Relaxed structures: HfSn4S9Se

One point defect at a time was put into a sheet of HfSn4S9Se: S vacancy (site 2 of 9); Se-on-S antisite (site 3 of 9); S vacancy (site 9 of 9). The perfect cell has 30 atoms. Its lattice was held, and the atoms relaxed.

A sheet of HfSn4S9Se, relaxed in HSE06:
30
Lattice="16.0389 -0.0015 0 -0.8391 7.2922 0 0 0 16.1111" pbc="T T F"
Se 10.511 1.21 6.497
Se 10.091 4.856 6.497
S 4.195 0.483 6.615
S 0.846 1.944 6.631
S 13.54 3.405 6.626
S 3.776 4.129 6.615
S 0.427 5.59 6.631
S 13.12 7.051 6.626
S 7.178 2.673 6.662
S 6.758 6.319 6.662
Sn 6.303 0.725 8.044
Sn 12.675 1.458 8.048
Sn 5.884 4.371 8.044
Sn 12.255 5.104 8.048
Sn 0.009 0.001 8.088
Sn 2.944 2.186 8.066
Sn -0.411 3.647 8.088
Sn 2.524 5.832 8.066
Hf 9.285 2.917 8.188
Hf 8.866 6.563 8.188
S 2.12 0.244 9.526
S 14.78 1.701 9.519
S 5.067 2.43 9.505
S 11.443 3.164 9.531
S 1.7 3.89 9.526
S 14.361 5.347 9.519
S 4.647 6.076 9.505
S 11.023 6.81 9.531
S 8.44 0.972 9.561
S 8.02 4.618 9.561

A sheet of HfSn4S9Se, relaxed in PBEsol:
30
Lattice="15.9539 -0.0011 0 -0.8345 7.2518 0 0 0 16.1111" pbc="T T F"
Se 10.408 1.198 6.532
Se 9.99 4.824 6.532
S 4.181 0.481 6.567
S 0.839 1.933 6.579
S 13.451 3.385 6.585
S 3.764 4.107 6.567
S 0.422 5.559 6.579
S 13.034 7.011 6.585
S 7.195 2.665 6.669
S 6.778 6.291 6.669
Sn 6.276 0.722 8.029
Sn 12.594 1.449 8.036
Sn 2.929 2.174 8.041
Sn 5.859 4.348 8.029
Sn 12.177 5.075 8.036
Sn 2.512 5.8 8.041
Sn 0.004 0 8.061
Sn -0.413 3.626 8.061
Hf 9.248 2.901 8.271
Hf 8.831 6.527 8.271
S 2.107 0.243 9.525
S 14.699 1.691 9.52
S 5.038 2.417 9.512
S 1.69 3.868 9.525
S 14.282 5.317 9.52
S 4.621 6.043 9.512
S 8.393 0.966 9.611
S 11.395 3.148 9.57
S 7.976 4.592 9.611
S 10.978 6.774 9.57

A sheet of HfSn4S9Se, relaxed in r2SCAN:
30
Lattice="16.0813 -0.0015 0 -0.8413 7.3111 0 0 0 16.1111" pbc="T T F"
Se 10.533 1.212 6.497
Se 10.112 4.868 6.497
S 4.208 0.484 6.605
S 0.849 1.95 6.619
S 13.575 3.414 6.612
S 3.787 4.14 6.605
S 0.428 5.605 6.619
S 13.155 7.07 6.612
S 7.203 2.681 6.658
S 6.782 6.336 6.658
Sn 6.322 0.727 8.046
Sn 12.706 1.462 8.046
Sn 5.901 4.383 8.046
Sn 12.286 5.118 8.046
Sn 0.008 0.001 8.087
Sn 2.952 2.192 8.067
Sn -0.413 3.656 8.087
Sn 2.532 5.847 8.067
Hf 9.31 2.924 8.188
Hf 8.89 6.579 8.188
S 2.125 0.244 9.539
S 14.817 1.705 9.53
S 5.081 2.437 9.52
S 11.464 3.171 9.534
S 1.704 3.9 9.539
S 14.396 5.361 9.53
S 4.66 6.092 9.52
S 11.043 6.827 9.534
S 8.471 0.975 9.558
S 8.05 4.63 9.558

A neutral S vacancy (site 2 of 9) in a sheet of HfSn4S9Se, 30-atom cell, relaxed in HSE06:
29
Lattice="16.0389 -0.0015 0 -0.8391 7.2922 0 0 0 16.1111" pbc="T T F"
S 0.61 5.611 6.19
S 0.823 1.943 6.384
S 4.275 0.494 6.527
S 3.867 4.138 6.539
S 13.502 3.424 6.568
S 13.088 7.024 6.569
Se 10.014 4.847 6.684
S 7.254 2.679 6.806
S 6.82 6.33 6.816
Se 10.651 1.225 6.877
Sn -0.39 3.823 7.575
Sn -0.77 7.126 7.574
Sn 2.959 2.187 7.892
Sn 2.598 5.842 7.915
Sn 6.345 0.739 8.121
Sn 5.935 4.368 8.142
Sn 12.244 5.103 8.06
Hf 9.347 2.91 8.475
Hf 8.925 6.581 8.476
Sn 12.728 1.464 8.592
S 1.935 0.245 9.231
S 1.527 3.85 9.232
S 14.508 5.361 9.299
S 4.921 2.401 9.495
S 4.503 6.071 9.517
S 7.883 4.601 9.741
S 8.342 0.96 9.759
S 11.346 3.376 9.816
S 10.976 6.582 9.818

A neutral S vacancy (site 2 of 9) in a sheet of HfSn4S9Se, 30-atom cell, relaxed in PBEsol:
29
Lattice="15.9539 -0.0011 0 -0.8345 7.2518 0 0 0 16.1111" pbc="T T F"
S 0.605 5.58 6.163
S 0.828 1.934 6.34
S 4.269 0.49 6.494
S 13.419 3.378 6.532
S 3.863 4.12 6.508
S 13.001 7.01 6.533
Se 9.905 4.814 6.715
S 7.264 2.674 6.818
S 6.835 6.297 6.829
Se 10.519 1.21 6.867
Sn -0.385 3.791 7.572
Sn -0.766 7.098 7.571
Sn 2.954 2.176 7.881
Sn 2.583 5.81 7.905
Sn 12.165 5.073 8.038
Sn 6.316 0.735 8.125
Sn 5.906 4.346 8.152
Sn 12.629 1.453 8.483
Hf 9.288 2.893 8.537
Hf 8.871 6.544 8.537
S 1.924 0.25 9.248
S 1.52 3.822 9.25
S 14.439 5.333 9.297
S 4.892 2.386 9.523
S 4.47 6.038 9.545
S 8.3 0.954 9.806
S 11.314 3.346 9.818
S 7.852 4.578 9.787
S 10.945 6.564 9.82

A neutral S vacancy (site 2 of 9) in a sheet of HfSn4S9Se, 30-atom cell, relaxed in r2SCAN:
29
Lattice="16.0813 -0.0015 0 -0.8413 7.3111 0 0 0 16.1111" pbc="T T F"
S 0.6 5.624 6.2
S 0.818 1.948 6.387
S 4.284 0.496 6.517
S 3.875 4.147 6.529
S 13.541 3.43 6.562
S 13.125 7.046 6.562
Se 10.037 4.86 6.678
S 7.277 2.685 6.794
S 6.842 6.348 6.804
Se 10.67 1.227 6.863
Sn -0.393 3.827 7.599
Sn -0.775 7.15 7.598
Sn 2.969 2.193 7.901
Sn 2.604 5.857 7.917
Sn 6.362 0.741 8.118
Sn 5.951 4.38 8.138
Sn 12.269 5.115 8.064
Sn 12.766 1.469 8.549
Hf 9.368 2.917 8.468
Hf 8.945 6.598 8.468
S 1.948 0.248 9.258
S 1.538 3.859 9.259
S 14.539 5.375 9.323
S 4.94 2.409 9.51
S 4.517 6.087 9.529
S 7.919 4.615 9.733
S 8.378 0.964 9.752
S 11.374 3.366 9.806
S 10.999 6.616 9.808

A neutral Se-on-S antisite (site 3 of 9) in a sheet of HfSn4S9Se, 30-atom cell, relaxed in HSE06:
30
Lattice="16.0389 -0.0015 0 -0.8391 7.2922 0 0 0 16.1111" pbc="T T F"
Se 10.546 1.209 6.474
Se 10.126 4.864 6.474
S 4.188 0.479 6.602
S 0.841 1.944 6.644
S 7.137 2.668 6.6
S 3.767 4.131 6.603
S 0.42 5.589 6.645
S 6.747 6.318 6.627
S 13.544 3.406 6.667
S 13.117 7.051 6.673
Sn 6.299 0.715 8.023
Sn 5.878 4.381 8.023
Sn 0.023 0.003 8.114
Sn 12.687 1.459 8.102
Sn 2.947 2.186 8.059
Hf 9.226 2.909 8.064
Sn -0.404 3.647 8.116
Sn 12.267 5.107 8.102
Sn 2.524 5.832 8.063
Hf 8.871 6.563 8.143
S 2.144 0.248 9.533
S 8.433 0.976 9.504
S 5.078 2.432 9.48
S 1.717 3.89 9.532
S 8.015 4.611 9.504
S 4.647 6.076 9.494
S 10.991 6.806 9.545
S 14.811 1.696 9.555
S 14.39 5.359 9.555
Se 11.402 3.159 9.7

A neutral Se-on-S antisite (site 3 of 9) in a sheet of HfSn4S9Se, 30-atom cell, relaxed in PBEsol:
30
Lattice="15.9539 -0.0011 0 -0.8345 7.2518 0 0 0 16.1111" pbc="T T F"
Se 10.461 1.192 6.486
Se 10.041 4.841 6.486
S 4.171 0.476 6.564
S 0.832 1.933 6.604
S 7.129 2.657 6.584
S 13.46 3.386 6.632
S 3.752 4.11 6.565
S 0.413 5.558 6.606
S 6.755 6.288 6.632
S 13.032 7.011 6.645
Sn 6.273 0.709 8.015
Sn 2.933 2.175 8.043
Sn 5.853 4.36 8.015
Sn 2.511 5.8 8.049
Sn 0.019 0.003 8.102
Sn 12.607 1.454 8.099
Hf 9.171 2.892 8.081
Sn -0.407 3.627 8.102
Sn 12.191 5.074 8.099
Hf 8.844 6.528 8.208
S 2.134 0.248 9.543
S 8.398 0.977 9.532
S 5.057 2.42 9.491
S 1.708 3.868 9.542
S 7.984 4.582 9.533
S 4.622 6.042 9.512
S 14.729 1.687 9.569
S 14.311 5.329 9.569
S 10.935 6.769 9.587
Se 11.333 3.141 9.721

A neutral Se-on-S antisite (site 3 of 9) in a sheet of HfSn4S9Se, 30-atom cell, relaxed in r2SCAN:
30
Lattice="16.0813 -0.0015 0 -0.8413 7.3111 0 0 0 16.1111" pbc="T T F"
Se 10.57 1.212 6.471
Se 10.148 4.876 6.471
S 4.2 0.48 6.594
S 0.844 1.95 6.634
S 7.16 2.676 6.594
S 3.778 4.142 6.595
S 0.422 5.604 6.635
S 6.769 6.335 6.622
S 13.582 3.415 6.653
S 13.153 7.07 6.66
Sn 6.317 0.716 8.026
Sn 5.895 4.393 8.026
Sn 0.023 0.003 8.116
Sn 12.719 1.463 8.1
Sn 2.956 2.192 8.063
Hf 9.249 2.916 8.053
Sn -0.406 3.657 8.117
Sn 12.299 5.12 8.1
Sn 2.531 5.847 8.067
Hf 8.895 6.579 8.14
S 2.149 0.249 9.548
S 8.464 0.98 9.497
S 5.094 2.439 9.496
S 1.721 3.9 9.548
S 8.045 4.624 9.498
S 4.661 6.091 9.51
S 11.01 6.823 9.546
S 14.847 1.7 9.568
S 14.425 5.373 9.568
Se 11.422 3.166 9.699

A neutral S vacancy (site 9 of 9) in a sheet of HfSn4S9Se, 30-atom cell, relaxed in HSE06:
29
Lattice="16.0389 -0.0015 0 -0.8391 7.2922 0 0 0 16.1111" pbc="T T F"
Se 10.637 1.224 6.233
Se 10.257 4.874 6.244
S 7.166 2.892 6.339
S 6.796 6.103 6.34
S 13.702 3.409 6.647
S 13.282 7.085 6.671
S 3.628 4.115 6.88
S 1.045 1.939 6.98
S 0.61 5.638 6.98
Sn 6.243 0.718 7.526
Hf 9.184 2.893 7.77
Hf 8.763 6.562 7.77
Sn 12.642 1.446 7.995
Sn 12.219 5.109 7.97
Sn 5.902 4.375 8.056
Sn 0.004 0.002 8.311
Sn 15.568 3.636 8.286
Sn 2.905 2.353 8.631
Sn 2.525 5.661 8.629
S 8.309 0.957 9.116
S 11.332 3.148 9.33
S 8.112 4.628 9.318
S 10.898 6.798 9.34
S 14.703 1.691 9.649
S 5.114 2.466 9.59
S 14.269 5.336 9.634
S 4.701 6.053 9.591
S 2.162 0.247 9.828
S 1.531 3.871 10.016

A neutral S vacancy (site 9 of 9) in a sheet of HfSn4S9Se, 30-atom cell, relaxed in PBEsol:
29
Lattice="15.9539 -0.0011 0 -0.8345 7.2518 0 0 0 16.1111" pbc="T T F"
Se 10.563 1.217 6.216
Se 10.177 4.844 6.223
S 7.129 2.866 6.346
S 6.759 6.081 6.347
S 13.63 3.387 6.609
S 13.207 7.049 6.633
S 1.039 1.922 6.941
S 3.607 4.092 6.866
S 0.604 5.612 6.939
Sn 6.245 0.719 7.623
Hf 9.144 2.877 7.763
Hf 8.729 6.529 7.762
Sn 12.568 1.438 7.991
Sn 12.148 5.08 7.955
Sn 5.887 4.352 8.076
Sn 15.946 0 8.302
Sn 15.485 3.616 8.274
Sn 2.888 2.329 8.614
Sn 2.506 5.639 8.612
S 8.31 0.956 9.154
S 11.247 3.132 9.337
S 8.108 4.607 9.323
S 10.818 6.753 9.347
S 5.097 2.43 9.617
S 14.181 5.302 9.647
S 4.68 6.045 9.618
S 14.614 1.684 9.666
S 2.139 0.244 9.85
S 1.522 3.85 10.022

A neutral S vacancy (site 9 of 9) in a sheet of HfSn4S9Se, 30-atom cell, relaxed in r2SCAN:
29
Lattice="16.0813 -0.0015 0 -0.8413 7.3111 0 0 0 16.1111" pbc="T T F"
Se 10.654 1.226 6.238
Se 10.271 4.885 6.247
S 7.187 2.884 6.347
S 6.813 6.135 6.348
S 13.737 3.418 6.635
S 13.312 7.103 6.656
S 3.645 4.126 6.86
S 1.042 1.941 6.956
S 0.605 5.653 6.955
Sn 6.256 0.72 7.567
Hf 9.21 2.9 7.773
Hf 8.789 6.581 7.772
Sn 12.675 1.45 7.999
Sn 12.249 5.122 7.973
Sn 5.926 4.387 8.056
Sn 0.001 0.002 8.303
Sn 15.61 3.646 8.285
Sn 2.917 2.353 8.611
Sn 2.533 5.682 8.609
S 8.341 0.96 9.127
S 11.353 3.154 9.339
S 8.141 4.641 9.321
S 10.919 6.815 9.349
S 5.127 2.468 9.601
S 14.308 5.351 9.645
S 4.713 6.073 9.601
S 14.743 1.695 9.66
S 2.175 0.248 9.83
S 1.546 3.883 10.009
